Crystal record: InGaAsN (Pmc21)

This crystal was built from InGaN2 (Pmc21; itself made from InN by substitution) by replacing 50% of the N by As in an ordered pattern.

The DFT code relaxed the cell in PBEsol, with the DFT code's soft PAW datasets, plane waves to 420 eV, Gaussian smearing of 0.1 eV. A copy was also relaxed with the machine-learned potential PET-MAD-S 1.6.

Computing times, on virtual CPUs of a shared Intel Xeon (Granite Rapids) server
Method | k-points | One run
PBEsol | 11×6×7 | 3.7 min on 1 CPU
r2SCAN | 11×6×7 | 4.2 min on 1 CPU
PET-MAD-S 1.6 | n/a | under 1 s on 1 CPU
One run is the wall time to compute the 8-atom cell from scratch, at fixed geometry with those k-points, plus any analysis of its bands, orbitals and charges, which differs between methods.

data_InGaAsN
_symmetry_space_group_name_H-M 'Pmc21'
_symmetry_Int_Tables_number 26
_cell_length_a 3.807
_cell_length_b 6.526
_cell_length_c 5.973
_cell_angle_alpha 90
_cell_angle_beta 90
_cell_angle_gamma 90
loop_
_atom_site_label
_atom_site_fract_x
_atom_site_fract_y
_atom_site_fract_z
N1 0.5 0.1339 0.1331
As1 0 0.6867 0.1033
Ga1 0.5 0.1231 0.4633
In1 0 0.2872 0.0403

In has 2 As at 2.62 to 2.63 and 2 N at 2.22 Å; Ga has 2 As at 2.42 and 2 N at 1.96 to 1.97 Å.

At 0 K, PET-MAD-S 1.6 finds no imaginary vibration in a supercell of 64 atoms. Its PBEsol energy of mixing from InGaN2 and InGaAs2 in the Pmc21 structure is +94 meV/atom.

Method | Formation energy (eV/atom) | Volume per atom (Å³) | Bulk modulus (GPa)
PBEsol | −0.155 | 18.55 | n/a
PET-MAD-S 1.6 | −0.266 | 18.72 | 95

It has no band gap in PBEsol.